Relaxed structures: CdSnO2

In CdSnO2, one Sn atom in 8 (site 1 of 2) was replaced by In, Sb or Tl. All runs used one cell of 32 atoms, in which the atoms and the lattice relaxed.

CdSnO2 (P21/m), relaxed in r2SCAN+D3(BJ):
{"group": "P2_1/m", "cell": {"a": 6.025, "b": 5.638, "c": 7.721, "beta": 103.38}, "sites": [["Cd", "2e", 0.0376, 0.25, 0.1222], ["Cd", "2e", 0.1642, 0.25, 0.5721], ["O", "4f", 0.1021, 0.5124, 0.3419], ["O", "4f", 0.2946, 0.5179, 0.0461], ["Sn", "2e", 0.3378, 0.75, 0.2972], ["Sn", "2e", 0.438, 0.75, 0.8631]]}

CdSnO2 (P21/m), relaxed in rVV10:
{"group": "P2_1/m", "cell": {"a": 6.149, "b": 5.758, "c": 7.897, "beta": 103.91}, "sites": [["Cd", "2e", 0.0403, 0.25, 0.1221], ["Cd", "2e", 0.1615, 0.25, 0.5706], ["O", "4f", 0.1002, 0.5117, 0.3425], ["O", "4f", 0.294, 0.5182, 0.0489], ["Sn", "2e", 0.3372, 0.75, 0.298], ["Sn", "2e", 0.4341, 0.75, 0.8626]]}

In substituting for Sn (site 1 of 2) in CdSnO2 (P21/m), 1 in 8, spin-polarized, relaxed in r2SCAN+D3(BJ):
32
Lattice="-1.1453 5.6414 5.9425 -1.1453 -5.6414 5.9425 6.5591 0 5.5556" pbc="T T T"
O -0.004 0.08 1.738
Sn 0.434 -1.41 3.297
Cd 2.327 1.407 4.814
O 4.051 -0.076 5.027
Cd -0.212 -1.41 6.135
Cd -0.294 4.231 6.108
O 1.313 2.74 6.4
O 1.417 -2.881 6.463
O 1.417 0.061 6.463
Cd 3.116 -1.41 6.617
O -1.127 -2.944 7.657
O -1.127 0.123 7.657
O -1.15 2.741 7.681
Sn 0.754 -4.236 7.843
Sn 0.754 1.415 7.843
Sn 5.005 1.36 8.213
Sn -0.756 -1.41 9.215
Sn 3.504 4.231 9.551
In 3.567 -1.41 9.717
O 5.384 2.923 9.721
O 5.458 -2.746 9.785
O 5.458 -0.075 9.785
Cd 1.182 1.414 10.756
O 2.905 2.897 10.97
O 2.863 -2.798 11.094
O 2.863 -0.023 11.094
Cd 4.516 -4.236 11.313
Cd 4.516 1.416 11.313
O 0.168 0.081 12.343
Cd 1.891 -1.41 12.618
Sn 3.86 1.461 14.156
O 4.239 -0.103 15.663

In substituting for Sn (site 1 of 2) in CdSnO2 (P21/m), 1 in 8, spin-polarized, relaxed in rVV10:
32
Lattice="-1.2076 5.7655 6.0476 -1.2076 -5.7655 6.0476 6.6829 0 5.609" pbc="T T T"
O 0.011 0.084 1.763
Sn 0.407 -1.441 3.371
Cd 2.365 1.431 4.899
O 4.114 -0.076 5.106
Cd -0.34 4.324 6.228
Cd -0.238 -1.441 6.256
O 1.312 2.804 6.484
O 1.432 -2.943 6.557
O 1.432 0.061 6.557
Cd 3.158 -1.441 6.722
O -1.162 -3.01 7.778
O -1.162 0.127 7.778
O -1.197 2.799 7.81
Sn 0.733 -4.332 7.968
Sn 0.733 1.45 7.968
Sn 5.073 1.397 8.285
Sn -0.831 -1.441 9.397
Sn 3.522 4.324 9.697
O 5.488 -2.803 9.909
In 3.583 -1.441 9.863
O 5.488 -0.08 9.909
O 5.43 2.989 9.851
Cd 1.158 1.451 10.946
O 2.906 2.958 11.153
O 2.855 -2.862 11.271
O 2.855 -0.021 11.271
Cd 4.56 -4.326 11.452
Cd 4.56 1.443 11.452
O 0.105 0.079 12.532
Cd 1.847 -1.441 12.803
Sn 3.866 1.485 14.332
O 4.223 -0.107 15.899

Sb substituting for Sn (site 1 of 2) in CdSnO2 (P21/m), 1 in 8, relaxed in r2SCAN+D3(BJ):
32
Lattice="-1.092 5.655 5.9938 -1.092 -5.655 5.9938 6.5897 0 5.6674" pbc="T T T"
O 0.003 0.081 1.806
Sn 0.44 -1.414 3.326
Cd 2.361 1.414 4.868
O 4.104 -0.055 5.106
Cd -0.155 -1.414 6.197
Cd -0.227 4.241 6.184
O 1.463 -2.897 6.517
O 1.463 0.07 6.517
O 1.384 2.749 6.481
Cd 3.138 -1.414 6.662
O -1.065 -2.959 7.709
O -1.065 0.132 7.709
O -1.089 2.747 7.8
Sn 0.818 -4.237 7.921
Sn 0.818 1.41 7.921
Sn 5.039 1.423 8.321
Sn -0.624 -1.414 9.294
Sn 3.628 4.241 9.703
O 5.384 -2.689 9.932
Sb 3.612 -1.414 9.865
O 5.384 -0.138 9.932
O 5.504 2.927 9.875
Cd 1.269 1.413 10.862
O 3.012 2.882 11.1
O 2.999 -2.733 11.207
O 2.999 -0.094 11.207
Cd 4.64 -4.269 11.476
Cd 4.64 1.441 11.476
O 0.292 0.078 12.475
Cd 1.963 -1.414 12.844
Sn 3.947 1.405 14.314
O 4.412 -0.099 15.869

Sb substituting for Sn (site 1 of 2) in CdSnO2 (P21/m), 1 in 8, relaxed in rVV10:
32
Lattice="-1.154 5.7768 6.112 -1.154 -5.7768 6.112 6.7115 0 5.7332" pbc="T T T"
O 0.021 0.076 1.847
Sn 0.423 -1.444 3.418
Cd 2.394 1.445 4.961
O 4.166 -0.051 5.183
Cd -0.195 -1.444 6.335
Cd -0.274 4.333 6.323
O 1.472 -2.955 6.621
O 1.472 0.066 6.621
O 1.381 2.811 6.583
Cd 3.171 -1.444 6.743
O -1.107 -3.031 7.844
O -1.107 0.143 7.844
O -1.133 2.812 7.959
Sn 0.801 -4.327 8.062
Sn 0.801 1.438 8.062
Sn 5.117 1.447 8.414
Sn -0.707 -1.444 9.5
Sn 3.648 4.333 9.86
Sb 3.621 -1.444 10.037
O 5.55 2.99 10.024
O 5.421 -2.748 10.094
O 5.421 -0.14 10.094
Cd 1.24 1.443 11.073
O 3.012 2.94 11.295
O 2.989 -2.795 11.412
O 2.989 -0.093 11.412
Cd 4.681 -4.358 11.641
Cd 4.681 1.47 11.641
O 0.227 0.077 12.695
Cd 1.923 -1.444 13.057
Sn 3.963 1.441 14.526
O 4.396 -0.102 16.136

Tl substituting for Sn (site 1 of 2) in CdSnO2 (P21/m), 1 in 8, relaxed in r2SCAN+D3(BJ):
32
Lattice="-1.1302 5.634 5.9661 -1.1302 -5.634 5.9661 6.5603 0 5.5946" pbc="T T T"
O -0.016 0.062 1.727
Sn 0.411 -1.408 3.275
Cd 2.327 1.407 4.855
O 4.054 -0.071 5.058
Cd -0.27 -1.408 6.13
Cd -0.267 4.225 6.121
O 1.337 2.746 6.446
O 1.387 -2.872 6.475
O 1.387 0.055 6.475
Cd 3.101 -1.408 6.624
O -1.118 -2.929 7.734
O -1.118 0.112 7.734
O -1.146 2.755 7.693
Sn 0.793 -4.226 7.871
Sn 0.793 1.409 7.871
Sn 5.084 1.347 8.321
Sn -0.741 -1.408 9.25
Tl 3.186 -1.408 9.488
Sn 3.525 4.225 9.616
O 5.407 2.931 9.797
O 5.692 -2.835 9.853
O 5.692 0.018 9.853
Cd 1.197 1.41 10.821
O 2.924 2.888 11.025
O 2.873 -2.799 11.199
O 2.873 -0.018 11.199
Cd 4.521 -4.189 11.374
Cd 4.521 1.372 11.374
O 0.207 0.071 12.413
Cd 1.952 -1.408 12.706
Sn 3.954 1.47 14.287
O 4.277 -0.114 15.763

Tl substituting for Sn (site 1 of 2) in CdSnO2 (P21/m), 1 in 8, relaxed in rVV10:
32
Lattice="-1.1948 5.7598 6.0795 -1.1948 -5.7598 6.0795 6.6941 0 5.6553" pbc="T T T"
O 0.002 0.044 1.785
Sn 0.35 -1.44 3.372
Cd 2.369 1.434 4.948
O 4.128 -0.07 5.131
Cd -0.283 -1.44 6.276
Cd -0.33 4.32 6.254
O 1.318 2.809 6.533
O 1.416 -2.932 6.573
O 1.416 0.052 6.573
Cd 3.153 -1.44 6.709
O -1.148 -3.015 7.854
O -1.148 0.135 7.854
O -1.193 2.836 7.864
Sn 0.785 -4.317 8.003
Sn 0.785 1.438 8.003
Sn 5.171 1.384 8.402
Sn -0.808 -1.44 9.453
Tl 3.228 -1.44 9.643
Sn 3.551 4.32 9.763
O 5.451 2.998 9.93
O 5.731 -2.898 9.999
O 5.731 0.018 9.999
Cd 1.175 1.446 11.027
O 2.933 2.949 11.21
O 2.859 -2.868 11.405
O 2.859 -0.012 11.405
Cd 4.56 -4.271 11.527
Cd 4.56 1.391 11.527
O 0.123 0.071 12.612
Cd 1.893 -1.44 12.902
Sn 3.976 1.496 14.482
O 4.257 -0.118 16.009
